Relaxed structures: TiAu

Shear strain was applied to TiAu between [110] and [001]. The strain is the decrease of the right angle between them, in hundredths of a radian. Only the atoms relaxed in the strained cells.

TiAu (P4/nmm), relaxed in vdW-DF3-opt2 (Quantum ESPRESSO):
{"group": "P4/nmm", "origin": 2, "cell": {"a": 3.323, "c": 6.058}, "sites": [["Au", "2c", 0.25, 0.25, 0.3596], ["Ti", "2c", 0.25, 0.25, 0.8653]]}

TiAu (P4/nmm), +1.12% shear strain between [110] and [001], relaxed in r2SCAN (our DFT code):
{"group": "C2/m", "cell": {"a": 4.703, "b": 4.703, "c": 6.087, "beta": 90.64}, "sites": [["Au", "4i", 0.2497, 0, 0.6397], ["Ti", "4i", 0.2499, 0.5, 0.864]]}

TiAu (P4/nmm), +1.12% shear strain between [110] and [001], relaxed in PBEsol (our DFT code):
{"group": "C2/m", "cell": {"a": 4.675, "b": 4.674, "c": 6.014, "beta": 90.64}, "sites": [["Au", "4i", 0.2498, 0, 0.639], ["Ti", "4i", 0.2499, 0, 0.1355]]}

TiAu (P4/nmm), +1.12% shear strain between [110] and [001], relaxed in LDA (GPAW):
{"group": "C2/m", "cell": {"a": 4.646, "b": 4.646, "c": 5.969, "beta": 90.64}, "sites": [["Au", "4i", 0.2498, 0, 0.6404], ["Ti", "4i", 0.2498, 0, 0.1348]]}

TiAu (P4/nmm), +1.12% shear strain between [110] and [001], relaxed in r2SCAN+SOC (our DFT code):
{"group": "C2/m", "cell": {"a": 4.702, "b": 4.702, "c": 6.058, "beta": 90.64}, "sites": [["Au", "4i", 0.2497, 0, 0.6394], ["Ti", "4i", 0.2499, 0.5, 0.863]]}

TiAu (P4/nmm), +1.12% shear strain between [110] and [001], relaxed in HSE06 (our DFT code):
{"group": "C2/m", "cell": {"a": 4.662, "b": 4.662, "c": 6.149, "beta": 90.64}, "sites": [["Au", "4i", 0.2497, 0, 0.6386], ["Ti", "4i", 0.2498, 0.5, 0.8655]]}

TiAu (P4/nmm), +2.25% shear strain between [110] and [001], relaxed in r2SCAN (our DFT code):
{"group": "C2/m", "cell": {"a": 4.703, "b": 4.703, "c": 6.088, "beta": 91.29}, "sites": [["Au", "4i", 0.2493, 0, 0.6397], ["Ti", "4i", 0.2498, 0.5, 0.8639]]}

TiAu (P4/nmm), +2.25% shear strain between [110] and [001], relaxed in PBEsol (our DFT code):
{"group": "C2/m", "cell": {"a": 4.675, "b": 4.674, "c": 6.014, "beta": 91.29}, "sites": [["Au", "4i", 0.2495, 0, 0.639], ["Ti", "4i", 0.2499, 0, 0.1355]]}

TiAu (P4/nmm), +2.25% shear strain between [110] and [001], relaxed in LDA (GPAW):
{"group": "C2/m", "cell": {"a": 4.646, "b": 4.646, "c": 5.969, "beta": 91.29}, "sites": [["Au", "4i", 0.2496, 0, 0.6405], ["Ti", "4i", 0.2497, 0, 0.1348]]}

TiAu (P4/nmm), +2.25% shear strain between [110] and [001], relaxed in r2SCAN+SOC (our DFT code):
{"group": "C2/m", "cell": {"a": 4.702, "b": 4.702, "c": 6.058, "beta": 91.29}, "sites": [["Au", "4i", 0.2493, 0, 0.6394], ["Ti", "4i", 0.2499, 0.5, 0.863]]}

TiAu (P4/nmm), +2.25% shear strain between [110] and [001], relaxed in HSE06 (our DFT code):
{"group": "C2/m", "cell": {"a": 4.662, "b": 4.662, "c": 6.149, "beta": 91.29}, "sites": [["Au", "4i", 0.2494, 0, 0.6387], ["Ti", "4i", 0.2496, 0.5, 0.8655]]}

TiAu (P4/nmm), +3.38% shear strain between [110] and [001], relaxed in r2SCAN (our DFT code):
{"group": "C2/m", "cell": {"a": 4.704, "b": 4.703, "c": 6.088, "beta": 91.94}, "sites": [["Au", "4i", 0.2489, 0, 0.6398], ["Ti", "4i", 0.2497, 0.5, 0.8639]]}

TiAu (P4/nmm), +3.38% shear strain between [110] and [001], relaxed in PBEsol (our DFT code):
{"group": "C2/m", "cell": {"a": 4.675, "b": 4.674, "c": 6.015, "beta": 91.94}, "sites": [["Au", "4i", 0.2493, 0, 0.6391], ["Ti", "4i", 0.2498, 0, 0.1356]]}

TiAu (P4/nmm), +3.38% shear strain between [110] and [001], relaxed in LDA (GPAW):
{"group": "C2/m", "cell": {"a": 4.646, "b": 4.646, "c": 5.97, "beta": 91.94}, "sites": [["Au", "4i", 0.2494, 0, 0.6406], ["Ti", "4i", 0.2495, 0, 0.1348]]}

TiAu (P4/nmm), +3.38% shear strain between [110] and [001], relaxed in vdW-DF3-opt2 (Quantum ESPRESSO):
{"group": "C2/m", "cell": {"a": 4.699, "b": 4.699, "c": 6.06, "beta": 91.94}, "sites": [["Au", "4i", 0.2489, 0, 0.6406], ["Ti", "4i", 0.25, 0, 0.1347]]}

TiAu (P4/nmm), +3.38% shear strain between [110] and [001], relaxed in r2SCAN+SOC (our DFT code):
{"group": "C2/m", "cell": {"a": 4.702, "b": 4.702, "c": 6.058, "beta": 91.94}, "sites": [["Au", "4i", 0.249, 0, 0.6395], ["Ti", "4i", 0.2498, 0.5, 0.863]]}

TiAu (P4/nmm), +3.38% shear strain between [110] and [001], relaxed in HSE06 (our DFT code):
{"group": "C2/m", "cell": {"a": 4.663, "b": 4.662, "c": 6.15, "beta": 91.94}, "sites": [["Au", "4i", 0.2491, 0, 0.6388], ["Ti", "4i", 0.2494, 0.5, 0.8656]]}

TiAu (P4/nmm), +3.38% shear strain between [110] and [001], relaxed in HSE12 (our DFT code):
{"group": "C2/m", "cell": {"a": 4.647, "b": 4.646, "c": 6.167, "beta": 91.94}, "sites": [["Au", "4i", 0.2491, 0, 0.6385], ["Ti", "4i", 0.2492, 0.5, 0.8661]]}
